Relaxed structures: Hf2ZrMo3N6

In Hf2ZrMo3N6, every Mo atom was replaced by V, Cr or W. Each began in the structure of Hf2ZrMo3N6, and the atoms and the lattice relaxed within its symmetry.

Hf2ZrMo3N6 (P-62m), relaxed in LDA (VASP):
{"group": "P-62m", "cell": {"a": 5.052, "c": 5.752}, "sites": [["Hf", "2d", "1/3", "2/3", 0.5], ["Mo", "1a", 0, 0, 0], ["Mo", "2c", "1/3", "2/3", 0], ["N", "6i", 0, 0.6634, 0.2299], ["Zr", "1b", 0, 0, 0.5]]}

Hf2ZrMo3N6 (P-62m), relaxed in MS-B86bl (VASP):
{"group": "P-62m", "cell": {"a": 5.111, "c": 5.825}, "sites": [["Hf", "2d", "1/3", "2/3", 0.5], ["Mo", "1a", 0, 0, 0], ["Mo", "2c", "1/3", "2/3", 0], ["N", "6i", 0, 0.6633, 0.2291], ["Zr", "1b", 0, 0, 0.5]]}

Hf2ZrMo3N6 (P-62m), relaxed in TPSS (VASP):
{"group": "P-62m", "cell": {"a": 5.123, "c": 5.835}, "sites": [["Hf", "2d", "1/3", "2/3", 0.5], ["Mo", "1a", 0, 0, 0], ["Mo", "2c", "1/3", "2/3", 0], ["N", "6i", 0, 0.6634, 0.231], ["Zr", "1b", 0, 0, 0.5]]}

Hf2ZrV3N6 (P-62m), relaxed in PBEsol (Quantum ESPRESSO):
{"group": "P-62m", "cell": {"a": 5.032, "c": 5.519}, "sites": [["Hf", "2d", "1/3", "2/3", 0.5], ["N", "6i", 0, 0.6638, 0.2276], ["V", "1a", 0, 0, 0], ["V", "2c", "1/3", "2/3", 0], ["Zr", "1b", 0, 0, 0.5]]}

Hf2ZrV3N6 (P-62m), relaxed in LDA (VASP):
{"group": "P-62m", "cell": {"a": 4.997, "c": 5.479}, "sites": [["Hf", "2d", "1/3", "2/3", 0.5], ["N", "6i", 0, 0.6636, 0.2275], ["V", "1a", 0, 0, 0], ["V", "2c", "1/3", "2/3", 0], ["Zr", "1b", 0, 0, 0.5]]}

Hf2ZrV3N6 (P-62m), relaxed in MS-B86bl (VASP):
{"group": "P-62m", "cell": {"a": 5.075, "c": 5.551}, "sites": [["Hf", "2d", "1/3", "2/3", 0.5], ["N", "6i", 0, 0.6632, 0.2297], ["V", "1a", 0, 0, 0], ["V", "2c", "1/3", "2/3", 0], ["Zr", "1b", 0, 0, 0.5]]}

Hf2ZrV3N6 (P-62m), relaxed in TPSS (VASP):
{"group": "P-62m", "cell": {"a": 5.076, "c": 5.561}, "sites": [["Hf", "2d", "1/3", "2/3", 0.5], ["N", "6i", 0, 0.6635, 0.2292], ["V", "1a", 0, 0, 0], ["V", "2c", "1/3", "2/3", 0], ["Zr", "1b", 0, 0, 0.5]]}

Hf2ZrCr3N6 (P-62m), relaxed in PBEsol (Quantum ESPRESSO):
{"group": "P-62m", "cell": {"a": 4.961, "c": 5.535}, "sites": [["Cr", "1a", 0, 0, 0], ["Cr", "2c", "1/3", "2/3", 0], ["Hf", "2d", "1/3", "2/3", 0.5], ["N", "6i", 0, 0.6637, 0.2179], ["Zr", "1b", 0, 0, 0.5]]}

Hf2ZrCr3N6 (P-62m), relaxed in LDA (VASP):
{"group": "P-62m", "cell": {"a": 4.928, "c": 5.489}, "sites": [["Cr", "1a", 0, 0, 0], ["Cr", "2c", "1/3", "2/3", 0], ["Hf", "2d", "1/3", "2/3", 0.5], ["N", "6i", 0, 0.6633, 0.2179], ["Zr", "1b", 0, 0, 0.5]]}

Hf2ZrCr3N6 (P-62m), relaxed in MS-B86bl (VASP):
{"group": "P-62m", "cell": {"a": 5.016, "c": 5.538}, "sites": [["Cr", "1a", 0, 0, 0], ["Cr", "2c", "1/3", "2/3", 0], ["Hf", "2d", "1/3", "2/3", 0.5], ["N", "6i", 0, 0.6631, 0.2204], ["Zr", "1b", 0, 0, 0.5]]}

Hf2ZrCr3N6 (P-62m), relaxed in TPSS (VASP):
{"group": "P-62m", "cell": {"a": 5.017, "c": 5.555}, "sites": [["Cr", "1a", 0, 0, 0], ["Cr", "2c", "1/3", "2/3", 0], ["Hf", "2d", "1/3", "2/3", 0.5], ["N", "6i", 0, 0.6633, 0.2204], ["Zr", "1b", 0, 0, 0.5]]}

Hf2ZrW3N6 (P-62m), relaxed in PBEsol (Quantum ESPRESSO):
{"group": "P-62m", "cell": {"a": 5.063, "c": 5.858}, "sites": [["Hf", "2d", "1/3", "2/3", 0.5], ["N", "6i", 0, 0.6643, 0.2258], ["W", "1a", 0, 0, 0], ["W", "2c", "1/3", "2/3", 0], ["Zr", "1b", 0, 0, 0.5]]}

Hf2ZrW3N6 (P-62m), relaxed in LDA (VASP):
{"group": "P-62m", "cell": {"a": 5.041, "c": 5.817}, "sites": [["Hf", "2d", "1/3", "2/3", 0.5], ["N", "6i", 0, 0.6639, 0.2275], ["W", "1a", 0, 0, 0], ["W", "2c", "1/3", "2/3", 0], ["Zr", "1b", 0, 0, 0.5]]}

Hf2ZrW3N6 (P-62m), relaxed in MS-B86bl (VASP):
{"group": "P-62m", "cell": {"a": 5.086, "c": 5.904}, "sites": [["Hf", "2d", "1/3", "2/3", 0.5], ["N", "6i", 0, 0.6639, 0.2256], ["W", "1a", 0, 0, 0], ["W", "2c", "1/3", "2/3", 0], ["Zr", "1b", 0, 0, 0.5]]}

Hf2ZrW3N6 (P-62m), relaxed in TPSS (VASP):
{"group": "P-62m", "cell": {"a": 5.102, "c": 5.911}, "sites": [["Hf", "2d", "1/3", "2/3", 0.5], ["N", "6i", 0, 0.6639, 0.2278], ["W", "1a", 0, 0, 0], ["W", "2c", "1/3", "2/3", 0], ["Zr", "1b", 0, 0, 0.5]]}

Hf2ZrCr3N6 (P-62m), held on the lattice of Hf2ZrMo3N6, relaxed in r2SCAN (VASP):
{"group": "P-62m", "cell": {"a": 5.114, "c": 5.82}, "sites": [["Cr", "1a", 0, 0, 0], ["Cr", "2c", "1/3", "2/3", 0], ["Hf", "2d", "1/3", "2/3", 0.5], ["N", "6i", 0, 0.6629, 0.217], ["Zr", "1b", 0, 0, 0.5]]}

Hf2ZrCr3N6 (P-62m), held on the lattice of Hf2ZrMo3N6, relaxed in PBEsol (Quantum ESPRESSO):
{"group": "P-62m", "cell": {"a": 5.081, "c": 5.789}, "sites": [["Cr", "1a", 0, 0, 0], ["Cr", "2c", "1/3", "2/3", 0], ["Hf", "2d", "1/3", "2/3", 0.5], ["N", "6i", 0, 0.6637, 0.2156], ["Zr", "1b", 0, 0, 0.5]]}

Hf2ZrCr3N6 (P-62m), held on the lattice of Hf2ZrMo3N6, relaxed in LDA (VASP):
{"group": "P-62m", "cell": {"a": 5.051, "c": 5.752}, "sites": [["Cr", "1a", 0, 0, 0], ["Cr", "2c", "1/3", "2/3", 0], ["Hf", "2d", "1/3", "2/3", 0.5], ["N", "6i", 0, 0.6633, 0.2157], ["Zr", "1b", 0, 0, 0.5]]}

Hf2ZrCr3N6 (P-62m), held on the lattice of Hf2ZrMo3N6, relaxed in MS-B86bl (VASP):
{"group": "P-62m", "cell": {"a": 5.111, "c": 5.825}, "sites": [["Cr", "1a", 0, 0, 0], ["Cr", "2c", "1/3", "2/3", 0], ["Hf", "2d", "1/3", "2/3", 0.5], ["N", "6i", 0, 0.6632, 0.2169], ["Zr", "1b", 0, 0, 0.5]]}

Hf2ZrCr3N6 (P-62m), held on the lattice of Hf2ZrMo3N6, relaxed in TPSS (VASP):
{"group": "P-62m", "cell": {"a": 5.123, "c": 5.835}, "sites": [["Cr", "1a", 0, 0, 0], ["Cr", "2c", "1/3", "2/3", 0], ["Hf", "2d", "1/3", "2/3", 0.5], ["N", "6i", 0, 0.6632, 0.218], ["Zr", "1b", 0, 0, 0.5]]}
